Relaxed structures: Ti2O3

In Ti2O3, every Ti atom was replaced by Sc, V or Ru. Each began in the structure of Ti2O3, and the atoms and the lattice relaxed within its symmetry.

Ti2O3 (Immm), relaxed in vdW-DF3-opt2 (Quantum ESPRESSO):
{"group": "Immm", "cell": {"a": 2.951, "b": 3.966, "c": 8.952}, "sites": [["O", "2b", 0, 0.5, 0.5], ["O", "4j", 0, 0.5, 0.18], ["Ti", "4i", 0, 0, 0.1528]]}

Ti2O3 (Immm), relaxed in HSE06 (our DFT code):
{"group": "Immm", "cell": {"a": 2.963, "b": 3.918, "c": 8.953}, "sites": [["O", "2b", 0, 0.5, 0.5], ["O", "4j", 0, 0.5, 0.1832], ["Ti", "4i", 0, 0, 0.1488]]}

Sc2O3 (Immm), relaxed in r2SCAN (our DFT code):
{"group": "Immm", "cell": {"a": 3.123, "b": 4.047, "c": 9.917}, "sites": [["O", "2b", 0, 0.5, 0.5], ["O", "4j", 0, 0.5, 0.2064], ["Sc", "4i", 0, 0, 0.153]]}

Sc2O3 (Immm), relaxed in PBEsol (our DFT code):
{"group": "Immm", "cell": {"a": 3.107, "b": 4.031, "c": 9.873}, "sites": [["O", "2b", 0, 0.5, 0.5], ["O", "4j", 0, 0.5, 0.2064], ["Sc", "4i", 0, 0, 0.1531]]}

Sc2O3 (Immm), relaxed in vdW-DF3-opt2 (Quantum ESPRESSO):
{"group": "Immm", "cell": {"a": 3.122, "b": 4.049, "c": 9.903}, "sites": [["O", "2b", 0, 0.5, 0.5], ["O", "4j", 0, 0.5, 0.2055], ["Sc", "4i", 0, 0, 0.153]]}

Sc2O3 (Immm), relaxed in HSE06 (our DFT code):
{"group": "Immm", "cell": {"a": 3.119, "b": 4.042, "c": 9.919}, "sites": [["O", "2b", 0, 0.5, 0.5], ["O", "4j", 0, 0.5, 0.2071], ["Sc", "4i", 0, 0, 0.1531]]}

V2O3 (Immm), relaxed in r2SCAN (our DFT code):
{"group": "Immm", "cell": {"a": 3.092, "b": 3.766, "c": 8.362}, "sites": [["O", "2b", 0, 0.5, 0.5], ["O", "4j", 0, 0.5, 0.1896], ["V", "4i", 0, 0, 0.1368]]}

V2O3 (Immm), relaxed in PBEsol (our DFT code):
{"group": "Immm", "cell": {"a": 3.066, "b": 3.768, "c": 8.302}, "sites": [["O", "2b", 0, 0.5, 0.5], ["O", "4j", 0, 0.5, 0.1879], ["V", "4i", 0, 0, 0.1385]]}

V2O3 (Immm), relaxed in vdW-DF3-opt2 (Quantum ESPRESSO):
{"group": "Immm", "cell": {"a": 3.09, "b": 3.785, "c": 8.356}, "sites": [["O", "2b", 0, 0.5, 0.5], ["O", "4j", 0, 0.5, 0.1881], ["V", "4i", 0, 0, 0.1382]]}

V2O3 (Immm), relaxed in HSE06 (our DFT code):
{"group": "Immm", "cell": {"a": 3.133, "b": 3.759, "c": 8.206}, "sites": [["O", "2b", 0, 0.5, 0.5], ["O", "4j", 0, 0.5, 0.1912], ["V", "4i", 0, 0, 0.1327]]}

Ru2O3 (Immm), relaxed in PBEsol (our DFT code):
{"group": "Immm", "cell": {"a": 3.189, "b": 4.051, "c": 8.459}, "sites": [["O", "2b", 0, 0.5, 0.5], ["O", "4j", 0, 0.5, 0.1979], ["Ru", "4i", 0, 0, 0.1501]]}

Ru2O3 (Immm), relaxed in vdW-DF3-opt2 (Quantum ESPRESSO):
{"group": "Immm", "cell": {"a": 3.21, "b": 4.081, "c": 8.508}, "sites": [["O", "2b", 0, 0.5, 0.5], ["O", "4j", 0, 0.5, 0.1971], ["Ru", "4i", 0, 0, 0.1501]]}

Ru2O3 (Immm), relaxed in HSE06 (our DFT code):
{"group": "Immm", "cell": {"a": 3.12, "b": 4.115, "c": 8.487}, "sites": [["O", "2b", 0, 0.5, 0.5], ["O", "4j", 0, 0.5, 0.1933], ["Ru", "4i", 0, 0, 0.1483]]}

Sc2O3 (Immm), held on the lattice of Ti2O3, relaxed in r2SCAN (our DFT code):
{"group": "Immm", "cell": {"a": 2.962, "b": 3.943, "c": 8.999}, "sites": [["O", "2b", 0, 0.5, 0.5], ["O", "4j", 0, 0.5, 0.1899], ["Sc", "4i", 0, 0, 0.1548]]}

Sc2O3 (Immm), held on the lattice of Ti2O3, relaxed in PBEsol (our DFT code):
{"group": "Immm", "cell": {"a": 2.924, "b": 3.953, "c": 8.89}, "sites": [["O", "2b", 0, 0.5, 0.5], ["O", "4j", 0, 0.5, 0.1872], ["Sc", "4i", 0, 0, 0.1559]]}

Sc2O3 (Immm), held on the lattice of Ti2O3, relaxed in vdW-DF3-opt2 (Quantum ESPRESSO):
{"group": "Immm", "cell": {"a": 2.951, "b": 3.966, "c": 8.951}, "sites": [["O", "2b", 0, 0.5, 0.5], ["O", "4j", 0, 0.5, 0.1875], ["Sc", "4i", 0, 0, 0.1556]]}

Sc2O3 (Immm), held on the lattice of Ti2O3, relaxed in HSE06 (our DFT code):
{"group": "Immm", "cell": {"a": 2.963, "b": 3.917, "c": 8.953}, "sites": [["O", "2b", 0, 0.5, 0.5], ["O", "4j", 0, 0.5, 0.1906], ["Sc", "4i", 0, 0, 0.1546]]}
